Ca6Y2Cr4O15 (C2)

The starting structure is that of Sr6Y2Al4O15 (C2), with Al replaced by Cr, and Sr replaced by Ca.

VASP relaxed the atoms and the lattice in PBE+U, with PBE PAW potentials (O, Ca_pv, Cr_pv, Y_sv), a 520 eV cutoff, Gaussian smearing of 0.05 eV, U = 3.7 eV on Cr d and 4×4×3 k-points along the computed cell's own vectors. r2SCAN was run once at that geometry, with no U, from the same starting spins. Its potential for Cr has the 3p shell in the core. The spins are collinear and spin–orbit coupling is left out, so no moment has an orbital part. An atom's moment is the part within a sphere round it, so the atoms' moments needn't add up to the cell's. In a test, such moments on V to Ni lay typically 0.2 to 0.4 μB from measured ordered moments. In a test, a search of spin orders like the one below ended with antiparallel spins for three in four known antiferromagnets, and with parallel ones for seven in eight ferromagnets.

Computing times, on virtual CPUs of a shared server
Method | k-points | Work | Runs | Total CPU time
PBE+U (VASP) | 4×4×3 | 1 cell of 27 atoms, relaxed | 6 | 8.3 h
r2SCAN (VASP) | 4×4×3 | 1 cell of 27 atoms, fixed geometry | 1 | 3.5 h
A total includes any relaxation, mostly from another method's geometry, and further runs for band edges, spin states, other properties or references, whose cells and meshes can differ.

The PBE+U formation energy is against the pure elements, each relaxed by the same method but with no U on Cr. It includes the fitted corrections of Wang et al. (2021) that the Materials Project uses: −0.687 eV for each O and −1.999 eV for each Cr. In a test on known compounds, such values lay typically 0.05 eV per atom from measured enthalpies, and over 0.18 in one case of ten. It doesn't show whether the crystal is stable against other compounds.

The crystal is monoclinic (C2). Its 27-atom cell in fractional coordinates:
a, b, c = 8.436, 8.436, 8.245 Å; α, β, γ = 89.98°, 89.98°, 38.99°
O 0.9062 0.8095 0.0117
O 0.1905 0.0938 0.9883
O 0.4829 0.0653 0.2145
O 0.9347 0.5171 0.7855
O 0.9251 0.5398 0.2174
O 0.4602 0.0749 0.7826
O 0.4375 0.7315 0.328
O 0.2685 0.5625 0.672
O 0.8775 0.1529 0.2554
O 0.8471 0.1225 0.7446
O 0.221 0.5949 0.2991
O 0.4051 0.779 0.7009
O 0.7763 0.8819 0.4847
O 0.1181 0.2237 0.5153
O 0.487 0.513 0
Ca 0.7024 0.6565 0.5142
Ca 0.3435 0.2976 0.4858
Ca 0.6378 0.7413 0.9926
Ca 0.2587 0.3622 0.0074
Ca 0.0465 0.9535 0
Ca 0.1106 0.8894 0.5
Cr 0.8502 0.8199 0.2486
Cr 0.1801 0.1498 0.7514
Cr 0.5232 0.4705 0.23
Cr 0.5295 0.4768 0.77
Y 0.8511 0.8421 0.7467
Y 0.1579 0.1489 0.2533

Spin moments in μB, in the same order of atoms:
PBE+U: 0.00 0.00 −0.01 0.01 −0.02 0.02 −0.01 0.01 −0.01 0.01 0.00 0.00 0.00 0.00 0.00 0.00 0.00 0.00 0.00 0.00 0.00 2.92 −2.92 2.82 −2.82 −0.01 0.01
r2SCAN: 0.01 −0.01 0.01 −0.01 0.00 0.00 0.01 −0.01 0.02 −0.02 0.02 −0.02 0.01 −0.01 0.00 0.00 0.00 0.00 0.00 0.00 0.00 2.84 −2.84 2.70 −2.70 −0.02 0.02

Net spin moment of the 27-atom cell: PBE+U gives 0.00 μB, r2SCAN gives 0.00 μB
Formation energy: PBE+U gives −2.939 eV/atom
Volume: PBE+U gives 13.67 Å³ per atom

In PBE+U the state given has antiparallel spins that cancel, and a gap at the computed k-points. Its spins started with sizes of 4 μB on Cr. The crystal was first relaxed from a start with parallel spins, and two other patterns of signs were then tried at that geometry. The lower lay 2 meV per atom of Cr below the first state, so it was relaxed in its turn and is the one given. The first had parallel spins, with a net moment of 12.00 μB for this cell. So small a difference leaves the true order open. The relaxation kept the symmetry of the atoms and their starting spins. Any distortions of under 0.02 Å were then averaged out.